Cubic Ta3Fe2IrC from first principles

The starting structure is that of Ta3CoAl2C (Fd-3m), with Al replaced by Fe, and Co replaced by Ir.

Method
VASP relaxed the atoms and the lattice in PBE, with PBE PAW potentials (C, Fe_pv, Ta_pv, Ir), a 520 eV cutoff, Gaussian smearing of 0.1 eV and 4×4×4 k-points along the computed cell's own vectors. The spins are collinear and spin–orbit coupling is left out, so no moment has an orbital part. An atom's moment is the part within a sphere round it, so the atoms' moments needn't add up to the cell's.

Computing times, on virtual CPUs of a shared Intel Xeon server
Method | k-points | Work | Runs | Total CPU time
PBE (VASP) | 4×4×4 | 1 cell of 28 atoms, relaxed | 7 | 4.6 h
A total includes any relaxation, mostly from another method's geometry, and further runs for band edges, spin states, other properties or references, whose cells and meshes can differ.

The PBE formation energy is against the pure elements, each relaxed by the same method, and has no fitted corrections. In a test on known compounds, such values lay typically 0.05 eV per atom from measured enthalpies, and over 0.18 in one case of ten. It doesn't show whether the crystal is stable against other compounds.

Structure
The crystal is cubic, Fd-3m (No. 227, origin choice 1), with a = 11.483 Å. These and the sites are of the conventional cell, and the computed one has 28 atoms.

Element | Site | Position | Spin moment in PBE (μB)
C | 16d | 0.1250, 0.1250, 0.6250 | 0.00
Fe | 32e | 0.1736, 0.1736, 0.3264 | 0.00
Ta | 48f | 0, 0, 0.3057 | 0.00
Ir | 16c | 0.1250, 0.1250, 0.1250 | 0.00

Results
Net spin moment of the 28-atom cell: PBE gives 0.00 μB
Formation energy: PBE gives −0.435 eV/atom
Volume: PBE gives 13.52 Å³ per atom

In PBE the state given has no atom with a moment of 0.1 μB or more, and no gap or one of under 0.1 eV. Its spins started with sizes of 3 μB on Fe. The crystal was first relaxed from a start with parallel spins, and two other patterns of signs were then tried at that geometry. Both ended with much the same moments as the first. An order that wasn't tried may lie lower. The relaxation kept the symmetry of the atoms and their starting spins. Any distortions of under 0.02 Å were then averaged out.